Relaxed structures: Al4C3

Biaxial strain was applied to Al4C3 in the (11-20) plane. Positive strain is tensile. The atoms and the rest of the lattice relaxed, so that the only stress is the imposed one.

Al4C3 (R-3m), relaxed in PBE (CP2K):
{"group": "R-3m", "cell": {"a": 3.344, "c": 25.044}, "sites": [["Al", "6c", 0, 0, 0.13], ["Al", "6c", 0, 0, 0.2935], ["C", "3a", 0, 0, 0], ["C", "6c", 0, 0, 0.2167]]}

Al4C3 (R-3m), +1.5% biaxial strain in the (11-20) plane, relaxed in PBEsol (VASP):
{"group": "C2/m", "cell": {"a": 5.87, "b": 3.314, "c": 8.677, "beta": 103.03}, "sites": [["Al", "4i", 0.128, 0, 0.3899], ["Al", "4i", 0.2045, 0.5, 0.1198], ["C", "2a", 0, 0, 0], ["C", "4i", 0.2158, 0, 0.6505]]}

Al4C3 (R-3m), +1.5% biaxial strain in the (11-20) plane, relaxed in PBE (CP2K):
{"group": "C2/m", "cell": {"a": 5.879, "b": 3.32, "c": 8.697, "beta": 103.02}, "sites": [["Al", "4i", 0.1281, 0, 0.3899], ["Al", "4i", 0.2043, 0.5, 0.1198], ["C", "2a", 0, 0, 0], ["C", "4i", 0.2159, 0, 0.6507]]}

Al4C3 (R-3m), +3% biaxial strain in the (11-20) plane, relaxed in PBEsol (VASP):
{"group": "C2/m", "cell": {"a": 5.956, "b": 3.291, "c": 8.805, "beta": 103.03}, "sites": [["Al", "4i", 0.1261, 0, 0.3898], ["Al", "4i", 0.2019, 0.5, 0.12], ["C", "2a", 0, 0, 0], ["C", "4i", 0.2153, 0, 0.6511]]}

Al4C3 (R-3m), +3% biaxial strain in the (11-20) plane, relaxed in PBE (CP2K):
{"group": "C2/m", "cell": {"a": 5.966, "b": 3.299, "c": 8.825, "beta": 103.02}, "sites": [["Al", "4i", 0.1262, 0, 0.3897], ["Al", "4i", 0.2013, 0.5, 0.1199], ["C", "2a", 0, 0, 0], ["C", "4i", 0.2156, 0, 0.6513]]}

Al4C3 (R-3m), +4.5% biaxial strain in the (11-20) plane, relaxed in PBEsol (VASP):
{"group": "C2/m", "cell": {"a": 6.043, "b": 3.272, "c": 8.933, "beta": 103.03}, "sites": [["Al", "4i", 0.1242, 0, 0.3893], ["Al", "4i", 0.1987, 0.5, 0.1201], ["C", "2a", 0, 0, 0], ["C", "4i", 0.2153, 0, 0.6518]]}

Al4C3 (R-3m), +4.5% biaxial strain in the (11-20) plane, relaxed in PBE (CP2K):
{"group": "C2/m", "cell": {"a": 6.053, "b": 3.28, "c": 8.954, "beta": 103.02}, "sites": [["Al", "4i", 0.1243, 0, 0.3891], ["Al", "4i", 0.1977, 0.5, 0.12], ["C", "2a", 0, 0, 0], ["C", "4i", 0.2157, 0, 0.6521]]}

Al4C3 (R-3m), +4.5% biaxial strain in the (11-20) plane, other dimensions held, relaxed in PBEsol (VASP):
{"group": "C2/m", "cell": {"a": 6.043, "b": 3.339, "c": 8.933, "beta": 103.03}, "sites": [["Al", "4i", 0.126, 0, 0.3895], ["Al", "4i", 0.2007, 0.5, 0.1202], ["C", "2a", 0, 0, 0], ["C", "4i", 0.2159, 0, 0.6512]]}

Al4C3 (R-3m), +4.5% biaxial strain in the (11-20) plane, other dimensions held, relaxed in PBE (CP2K):
{"group": "C2/m", "cell": {"a": 6.053, "b": 3.344, "c": 8.954, "beta": 103.02}, "sites": [["Al", "4i", 0.126, 0, 0.3894], ["Al", "4i", 0.1999, 0.5, 0.1201], ["C", "2a", 0, 0, 0], ["C", "4i", 0.2162, 0, 0.6515]]}
